Relaxed structures: SnSi2C2

In SnSi2C2, every Sn atom was replaced by Ge or Pb. Each began in the structure of SnSi2C2, and the atoms and the lattice relaxed within its symmetry.

SnSi2C2 (R3m), unstable to distortion according to a learned potential, relaxed in rev-vdW-DF2 (VASP):
{"group": "R3m", "cell": {"a": 3.196, "c": 49.679}, "sites": [["C", "3a", 0, 0, 0.1183], ["C", "3a", 0, 0, 0.2398], ["C", "3a", 0, 0, 0.6372], ["C", "3a", 0, 0, 0.8566], ["Si", "3a", 0, 0, 0.4627], ["Si", "3a", 0, 0, 0.5106], ["Si", "3a", 0, 0, 0.674], ["Si", "3a", 0, 0, 0.8946], ["Sn", "3a", 0, 0, 0.0721], ["Sn", "3a", 0, 0, 0.2843]]}

GeSi2C2 (R3m), unstable to distortion according to a learned potential, relaxed in r2SCAN+rVV10 (VASP):
{"group": "R3m", "cell": {"a": 3.084, "c": 47.655}, "sites": [["C", "3a", 0, 0, 0.1151], ["C", "3a", 0, 0, 0.2435], ["C", "3a", 0, 0, 0.6337], ["C", "3a", 0, 0, 0.8577], ["Ge", "3a", 0, 0, 0.0726], ["Ge", "3a", 0, 0, 0.2851], ["Si", "3a", 0, 0, 0.4611], ["Si", "3a", 0, 0, 0.511], ["Si", "3a", 0, 0, 0.6729], ["Si", "3a", 0, 0, 0.8972]]}

GeSi2C2 (R3m), unstable to distortion according to a learned potential, relaxed in rev-vdW-DF2 (VASP):
{"group": "R3m", "cell": {"a": 3.101, "c": 47.774}, "sites": [["C", "3a", 0, 0, 0.1423], ["C", "3a", 0, 0, 0.3661], ["C", "3a", 0, 0, 0.7565], ["C", "3a", 0, 0, 0.8851], ["Ge", "3a", 0, 0, 0.7147], ["Ge", "3a", 0, 0, 0.9278], ["Si", "3a", 0, 0, 0.1027], ["Si", "3a", 0, 0, 0.3267], ["Si", "3a", 0, 0, 0.4891], ["Si", "3a", 0, 0, 0.5391]]}

PbSi2C2 (R3m), unstable to distortion according to a learned potential, relaxed in rev-vdW-DF2 (VASP):
{"group": "R3m", "cell": {"a": 3.221, "c": 51.185}, "sites": [["C", "3a", 0, 0, 0.1205], ["C", "3a", 0, 0, 0.2369], ["C", "3a", 0, 0, 0.6393], ["C", "3a", 0, 0, 0.8558], ["Pb", "3a", 0, 0, 0.0729], ["Pb", "3a", 0, 0, 0.2831], ["Si", "3a", 0, 0, 0.4637], ["Si", "3a", 0, 0, 0.5102], ["Si", "3a", 0, 0, 0.6748], ["Si", "3a", 0, 0, 0.8928]]}

GeSi2C2 (R3m), held on the lattice of SnSi2C2, relaxed in r2SCAN+rVV10 (VASP):
{"group": "R3m", "cell": {"a": 3.182, "c": 49.541}, "sites": [["C", "3a", 0, 0, 0.1192], ["C", "3a", 0, 0, 0.2418], ["C", "3a", 0, 0, 0.6297], ["C", "3a", 0, 0, 0.8582], ["Ge", "3a", 0, 0, 0.0782], ["Ge", "3a", 0, 0, 0.2822], ["Si", "3a", 0, 0, 0.4642], ["Si", "3a", 0, 0, 0.5124], ["Si", "3a", 0, 0, 0.6677], ["Si", "3a", 0, 0, 0.8964]]}

GeSi2C2 (R3m), held on the lattice of SnSi2C2, relaxed in rev-vdW-DF2 (VASP):
{"group": "R3m", "cell": {"a": 3.196, "c": 49.68}, "sites": [["C", "3a", 0, 0, 0.1419], ["C", "3a", 0, 0, 0.37], ["C", "3a", 0, 0, 0.7581], ["C", "3a", 0, 0, 0.881], ["Ge", "3a", 0, 0, 0.7176], ["Ge", "3a", 0, 0, 0.9223], ["Si", "3a", 0, 0, 0.1036], ["Si", "3a", 0, 0, 0.3319], ["Si", "3a", 0, 0, 0.4877], ["Si", "3a", 0, 0, 0.536]]}
